Relaxed structures: IrAl6Si2

In IrAl6Si2, every Ir atom was replaced by Cu, Pt or Au. Each began in the structure of IrAl6Si2, and the atoms and the lattice relaxed within its symmetry.

IrAl6Si2 (P-62m), relaxed in PBEsol (our DFT code):
{"group": "P-62m", "cell": {"a": 6.668, "c": 3.709}, "sites": [["Al", "3f", 0, 0.3862, 0], ["Al", "3g", 0, 0.7421, 0.5], ["Ir", "1a", 0, 0, 0], ["Si", "2d", "1/3", "2/3", 0.5]]}

IrAl6Si2 (P-62m), relaxed in rVV10 (VASP):
{"group": "P-62m", "cell": {"a": 6.735, "c": 3.756}, "sites": [["Al", "3f", 0, 0.3869, 0], ["Al", "3g", 0, 0.7396, 0.5], ["Ir", "1a", 0, 0, 0], ["Si", "2d", "1/3", "2/3", 0.5]]}

IrAl6Si2 (P-62m), relaxed in MS-B86bl (VASP):
{"group": "P-62m", "cell": {"a": 6.687, "c": 3.735}, "sites": [["Al", "3f", 0, 0.3862, 0], ["Al", "3g", 0, 0.7423, 0.5], ["Ir", "1a", 0, 0, 0], ["Si", "2d", "1/3", "2/3", 0.5]]}

CuAl6Si2 (P-62m), relaxed in PBEsol (our DFT code):
{"group": "P-62m", "cell": {"a": 6.618, "c": 3.692}, "sites": [["Al", "3f", 0, 0.3926, 0], ["Al", "3g", 0, 0.7491, 0.5], ["Cu", "1a", 0, 0, 0], ["Si", "2d", "1/3", "2/3", 0.5]]}

CuAl6Si2 (P-62m), relaxed in rVV10 (VASP):
{"group": "P-62m", "cell": {"a": 6.682, "c": 3.743}, "sites": [["Al", "3f", 0, 0.393, 0], ["Al", "3g", 0, 0.7477, 0.5], ["Cu", "1a", 0, 0, 0], ["Si", "2d", "1/3", "2/3", 0.5]]}

CuAl6Si2 (P-62m), relaxed in MS-B86bl (VASP):
{"group": "P-62m", "cell": {"a": 6.642, "c": 3.717}, "sites": [["Al", "3f", 0, 0.3933, 0], ["Al", "3g", 0, 0.7483, 0.5], ["Cu", "1a", 0, 0, 0], ["Si", "2d", "1/3", "2/3", 0.5]]}

PtAl6Si2 (P-62m), relaxed in PBEsol (our DFT code):
{"group": "P-62m", "cell": {"a": 6.597, "c": 3.842}, "sites": [["Al", "3f", 0, 0.3945, 0], ["Al", "3g", 0, 0.7436, 0.5], ["Pt", "1a", 0, 0, 0], ["Si", "2d", "1/3", "2/3", 0.5]]}

PtAl6Si2 (P-62m), relaxed in rVV10 (VASP):
{"group": "P-62m", "cell": {"a": 6.666, "c": 3.904}, "sites": [["Al", "3f", 0, 0.3958, 0], ["Al", "3g", 0, 0.7415, 0.5], ["Pt", "1a", 0, 0, 0], ["Si", "2d", "1/3", "2/3", 0.5]]}

PtAl6Si2 (P-62m), relaxed in MS-B86bl (VASP):
{"group": "P-62m", "cell": {"a": 6.607, "c": 3.881}, "sites": [["Al", "3f", 0, 0.394, 0], ["Al", "3g", 0, 0.7441, 0.5], ["Pt", "1a", 0, 0, 0], ["Si", "2d", "1/3", "2/3", 0.5]]}

AuAl6Si2 (P-62m), relaxed in PBEsol (our DFT code):
{"group": "P-62m", "cell": {"a": 6.647, "c": 3.894}, "sites": [["Al", "3f", 0, 0.405, 0], ["Al", "3g", 0, 0.7395, 0.5], ["Au", "1a", 0, 0, 0], ["Si", "2d", "1/3", "2/3", 0.5]]}

AuAl6Si2 (P-62m), relaxed in rVV10 (VASP):
{"group": "P-62m", "cell": {"a": 6.74, "c": 3.945}, "sites": [["Al", "3f", 0, 0.407, 0], ["Al", "3g", 0, 0.7358, 0.5], ["Au", "1a", 0, 0, 0], ["Si", "2d", "1/3", "2/3", 0.5]]}

AuAl6Si2 (P-62m), relaxed in MS-B86bl (VASP):
{"group": "P-62m", "cell": {"a": 6.654, "c": 3.931}, "sites": [["Al", "3f", 0, 0.404, 0], ["Al", "3g", 0, 0.7402, 0.5], ["Au", "1a", 0, 0, 0], ["Si", "2d", "1/3", "2/3", 0.5]]}
